Relaxed structures: V3Mo5

In V3Mo5, every Mo atom was replaced by Nb, Ta or Re. Each began in the structure of V3Mo5, and the atoms and the lattice relaxed within its symmetry.

V3Mo5 (P4/mmm), relaxed in PBEsol (GPAW):
{"group": "P4/mmm", "cell": {"a": 3.066, "c": 12.242}, "sites": [["Mo", "1b", 0, 0, 0.5], ["Mo", "2g", 0, 0, 0.2515], ["Mo", "2h", 0.5, 0.5, 0.1247], ["V", "1a", 0, 0, 0], ["V", "2h", 0.5, 0.5, 0.3772]]}

V3Nb5 (P4/mmm), unstable to distortion according to a learned potential, relaxed in PBEsol (GPAW):
{"group": "P4/mmm", "cell": {"a": 3.156, "c": 12.718}, "sites": [["Nb", "1b", 0, 0, 0.5], ["Nb", "2g", 0, 0, 0.2571], ["Nb", "2h", 0.5, 0.5, 0.1215], ["V", "1a", 0, 0, 0], ["V", "2h", 0.5, 0.5, 0.3765]]}

V3Ta5 (P4/mmm), relaxed in PBEsol (GPAW):
{"group": "P4/mmm", "cell": {"a": 3.165, "c": 12.773}, "sites": [["Ta", "1b", 0, 0, 0.5], ["Ta", "2g", 0, 0, 0.2583], ["Ta", "2h", 0.5, 0.5, 0.1207], ["V", "1a", 0, 0, 0], ["V", "2h", 0.5, 0.5, 0.3774]]}

V3Re5 (P4/mmm), relaxed in PBEsol (GPAW):
{"group": "P4/mmm", "cell": {"a": 3.023, "c": 12.148}, "sites": [["Re", "1b", 0, 0, 0.5], ["Re", "2g", 0, 0, 0.2546], ["Re", "2h", 0.5, 0.5, 0.1216], ["V", "1a", 0, 0, 0], ["V", "2h", 0.5, 0.5, 0.378]]}

V3Nb5 (P4/mmm), held on the lattice of V3Mo5, relaxed in r2SCAN (VASP):
{"group": "P4/mmm", "cell": {"a": 3.089, "c": 12.333}, "sites": [["Nb", "1b", 0, 0, 0.5], ["Nb", "2g", 0, 0, 0.2574], ["Nb", "2h", 0.5, 0.5, 0.1214], ["V", "1a", 0, 0, 0], ["V", "2h", 0.5, 0.5, 0.3765]]}

V3Nb5 (P4/mmm), held on the lattice of V3Mo5, relaxed in PBEsol (GPAW):
{"group": "P4/mmm", "cell": {"a": 3.066, "c": 12.242}, "sites": [["Nb", "1b", 0, 0, 0.5], ["Nb", "2g", 0, 0, 0.2568], ["Nb", "2h", 0.5, 0.5, 0.1218], ["V", "1a", 0, 0, 0], ["V", "2h", 0.5, 0.5, 0.3766]]}
